Relaxed structures: ZnCO3

One point defect at a time was put into ZnCO3: Zn vacancy; C interstitial. The perfect cell has 40 atoms. Its lattice was held, and the atoms relaxed.

A neutral Zn vacancy in ZnCO3 (R-3c), 40-atom cell, spin-polarized, relaxed in PBEsol (VASP):
{"group": "R-3", "cell": {"a": 9.33, "c": 14.881}, "sites": [["C", "6c", 0, 0, 0.2476], ["C", "18f", 0.0001, 0.5037, 0.253], ["O", "18f", 0.0007, 0.3651, 0.2479], ["O", "18f", 0.0008, 0.862, 0.2472], ["O", "18f", 0.025, 0.1913, 0.0835], ["O", "18f", 0.0279, 0.8289, 0.595], ["Zn", "3a", 0, 0, 0], ["Zn", "9d", 0, 0.5, 0.5], ["Zn", "9e", 0, 0.5, 0]]}

A neutral C interstitial in ZnCO3 (R-3c), 40-atom cell, relaxed in PBEsol (VASP):
41
Lattice="4.9603 -4.6651 2.6934 4.9603 0 -5.3868 4.9603 4.6651 2.6934" pbc="T T T"
O 6.459 -0.657 -3.738
O 8.032 3.107 -2.805
O 6.108 1.259 -2.703
C 6.26 -0.022 -2.644
O 8.69 -1.685 -2.439
C 9.135 3.143 -2.236
O 6.208 -0.644 -1.508
O 8.595 -3.623 -1.355
Zn 5.01 -2.336 -1.25
C 8.632 -2.338 -1.324
O 8.717 0.996 -1.257
O 10.95 -0.603 -1.149
O 3.691 0.647 -1.115
C 8.933 2.231 -1.093
O 8.62 -1.706 -0.195
Zn 0.277 -0.018 -0.042
C 3.742 0.014 0.006
Zn 7.444 -0.024 0.033
C 11.051 0.031 -0.037
O 11.133 1.329 -0.024
O 8.706 2.891 -0.025
O 3.785 -1.274 0.052
O 6.19 -2.993 0.212
O 6.211 1.655 0.179
O 11.059 -0.597 1.096
O 3.741 0.699 1.112
O 6.376 3.614 1.24
C 6.171 -2.326 1.301
Zn 9.918 -2.327 1.322
O 6.196 -1.051 1.346
C 6.257 2.329 1.276
Zn 2.544 -2.387 1.372
O 8.643 0.661 1.575
O 6.126 -2.992 2.421
O 6.157 1.73 2.422
Zn 12.438 0.007 2.625
O 8.673 -1.302 2.662
Zn 4.907 0.011 2.651
C 8.661 -0.008 2.686
O 8.681 0.633 3.803
Zn 7.248 -2.428 3.85
